Relaxed structures: Ti3WSi8

In Ti3WSi8, every Ti atom was replaced by Hf or Ta. Each began in the structure of Ti3WSi8, and the atoms and the lattice relaxed within its symmetry.

Ti3WSi8 (Amm2), relaxed in r2SCAN:
{"group": "Amm2", "cell": {"a": 7.132, "b": 3.502, "c": 13.527}, "sites": [["Si", "2a", 0, 0, 0.4348], ["Si", "2a", 0, 0, 0.7543], ["Si", "2b", 0.5, 0, 0.4424], ["Si", "2b", 0.5, 0, 0.7494], ["Si", "4c", 0.2473, 0, 0.5568], ["Si", "4c", 0.2522, 0, 0.2507], ["Ti", "2b", 0.5, 0, 0.1026], ["Ti", "4c", 0.2487, 0, 0.8957], ["W", "2a", 0, 0, 0.1102]]}

Ti3WSi8 (Amm2), relaxed in PBEsol:
{"group": "Amm2", "cell": {"a": 7.119, "b": 3.499, "c": 13.362}, "sites": [["Si", "2a", 0, 0, 0.4336], ["Si", "2a", 0, 0, 0.7544], ["Si", "2b", 0.5, 0, 0.4403], ["Si", "2b", 0.5, 0, 0.7493], ["Si", "4c", 0.2482, 0, 0.5583], ["Si", "4c", 0.2525, 0, 0.2508], ["Ti", "2b", 0.5, 0, 0.1021], ["Ti", "4c", 0.2488, 0, 0.8967], ["W", "2a", 0, 0, 0.109]]}

Hf3WSi8 (Amm2), relaxed in PBEsol:
{"group": "Amm2", "cell": {"a": 7.192, "b": 3.632, "c": 14.105}, "sites": [["Hf", "2b", 0.5, 0, 0.898], ["Hf", "4c", 0.2479, 0, 0.1055], ["Si", "2a", 0, 0, 0.2544], ["Si", "2a", 0, 0, 0.5619], ["Si", "2b", 0.5, 0, 0.2518], ["Si", "2b", 0.5, 0, 0.5512], ["Si", "4c", 0.2366, 0, 0.4405], ["Si", "4c", 0.2486, 0, 0.7514], ["W", "2a", 0, 0, 0.8882]]}

Ta3WSi8 (C2), relaxed in PBEsol:
{"group": "C2", "cell": {"a": 3.364, "b": 12.877, "c": 8.011, "beta": 93.11}, "sites": [["Si", "2a", 0, 0.2515, 0], ["Si", "2a", 0, 0.5543, 0], ["Si", "2b", 0, 0.2335, 0.5], ["Si", "2b", 0, 0.5637, 0.5], ["Si", "4c", 0.0116, 0.437, 0.2483], ["Si", "4c", 0.0152, 0.7616, 0.2481], ["Ta", "2b", 0, 0.8981, 0.5], ["Ta", "4c", 0.0301, 0.1015, 0.2294], ["W", "2a", 0, 0.8986, 0]]}

Hf3WSi8 (Amm2), held on the lattice of Ti3WSi8, relaxed in r2SCAN:
{"group": "Amm2", "cell": {"a": 7.132, "b": 3.502, "c": 13.53}, "sites": [["Hf", "2b", 0.5, 0, 0.1011], ["Hf", "4c", 0.2471, 0, 0.8961], ["Si", "2a", 0, 0, 0.4406], ["Si", "2a", 0, 0, 0.7481], ["Si", "2b", 0.5, 0, 0.4459], ["Si", "2b", 0.5, 0, 0.7492], ["Si", "4c", 0.2415, 0, 0.5594], ["Si", "4c", 0.2493, 0, 0.2478], ["W", "2a", 0, 0, 0.1085]]}

Hf3WSi8 (Amm2), held on the lattice of Ti3WSi8, relaxed in PBEsol:
{"group": "Amm2", "cell": {"a": 7.119, "b": 3.499, "c": 13.362}, "sites": [["Hf", "2b", 0.5, 0, 0.1005], ["Hf", "4c", 0.2471, 0, 0.897], ["Si", "2a", 0, 0, 0.4387], ["Si", "2a", 0, 0, 0.7483], ["Si", "2b", 0.5, 0, 0.4437], ["Si", "2b", 0.5, 0, 0.7494], ["Si", "4c", 0.2417, 0, 0.561], ["Si", "4c", 0.2495, 0, 0.2479], ["W", "2a", 0, 0, 0.1075]]}
